Ga6PAs5 (P3m1)

The starting structure is that of GaAs (P6_3mc), with 1/6 of the As replaced by P in one ordered arrangement.

Method
Structure relaxed by PBE in the program VASP. Also run on that structure: the hybrid HSE06@PBE (GPAW). Relaxed separately: the machine-learned potential MACE-MPA-0.

Computing times, on virtual CPUs of a shared server
Method | k-points | One run
PBE (VASP) | 8×8×2 | not given
r2SCAN (VASP) | 8×8×2 | not given
HSE06@PBE (GPAW) | 4×4×1 | 67 s on 2 CPUs
MACE-MPA-0 | n/a | under 1 s on 1 CPU
One run is the wall time to compute the 12-atom cell from scratch, at fixed geometry with those k-points, plus any analysis of its bands, orbitals and charges, which differs between methods.

The formation energy's elemental references include orthorhombic P.

Structure
data_Ga6PAs5
_symmetry_space_group_name_H-M 'P3m1'
_symmetry_Int_Tables_number 156
_cell_length_a 4.022
_cell_length_b 4.022
_cell_length_c 19.89
_cell_angle_alpha 90
_cell_angle_beta 90
_cell_angle_gamma 120
loop_
_atom_site_label
_atom_site_fract_x
_atom_site_fract_y
_atom_site_fract_z
P1 0.3333 0.6667 0.1248
Ga1 0.3333 0.6667 0.331
Ga2 0.6667 0.3333 0.1626
Ga3 0.3333 0.6667 0.6674
Ga4 0.6667 0.3333 0.4992
Ga5 0.3333 0.6667 0.0041
Ga6 0.6667 0.3333 0.8357
As1 0.6667 0.3333 0.2882
As2 0.3333 0.6667 0.4564
As3 0.6667 0.3333 0.6246
As4 0.3333 0.6667 0.7929
As5 0.6667 0.3333 0.961

Properties
Method | Band gap (eV) | Formation energy (eV/atom) | Volume per atom (Å³) | Bulk modulus (GPa)
PBE | 0.33 | −0.343 | 23.23 | n/a
HSE06@PBE | 1.06 | n/a | n/a | n/a
MACE-MPA-0 | n/a | −0.360 | 23.23 | 70

In PBE the gap is direct; the valence edge is mainly As p; the conduction edge is mainly Ga s and As s.

Stability
At 0 K, MACE-MPA-0 finds no imaginary vibration in a supercell of 48 atoms.